Relaxed structures: InAlSb2

A uniaxial stress strained InAlSb2 along [0001]. Positive strain is tensile. Indices refer to the conventional cell of the ordered crystal (R3m). On the cubic axes of the simpler crystal in which Al and In aren't told apart, [0001] is of the type <111>. The atoms and the rest of the lattice relaxed, so that the only stress is the imposed one.

InAlSb2 (R3m), -1% uniaxial strain along [0001], relaxed in PBE (VASP):
{"group": "R3m", "cell": {"a": 4.555, "c": 22.055}, "sites": [["Al", "3a", 0, 0, 0.4993], ["In", "3a", 0, 0, 0.0002], ["Sb", "3a", 0, 0, 0.1296], ["Sb", "3a", 0, 0, 0.6208]]}

InAlSb2 (R3m), -2% uniaxial strain along [0001], relaxed in PBE (VASP):
{"group": "R3m", "cell": {"a": 4.566, "c": 21.832}, "sites": [["Al", "3a", 0, 0, 0.501], ["In", "3a", 0, 0, 0.0001], ["Sb", "3a", 0, 0, 0.3789], ["Sb", "3a", 0, 0, 0.87]]}

InAlSb2 (R3m), -3% uniaxial strain along [0001], relaxed in PBE (VASP):
{"group": "R3m", "cell": {"a": 4.577, "c": 21.609}, "sites": [["Al", "3a", 0, 0, 0.4986], ["In", "3a", 0, 0, 0.9996], ["Sb", "3a", 0, 0, 0.1304], ["Sb", "3a", 0, 0, 0.6215]]}

InAlSb2 (R3m), -3% uniaxial strain along [0001], other dimensions held, relaxed in PBE (VASP):
{"group": "R3m", "cell": {"a": 4.545, "c": 21.609}, "sites": [["Al", "3a", 0, 0, 0.4987], ["In", "3a", 0, 0, 0.9998], ["Sb", "3a", 0, 0, 0.1303], ["Sb", "3a", 0, 0, 0.6213]]}
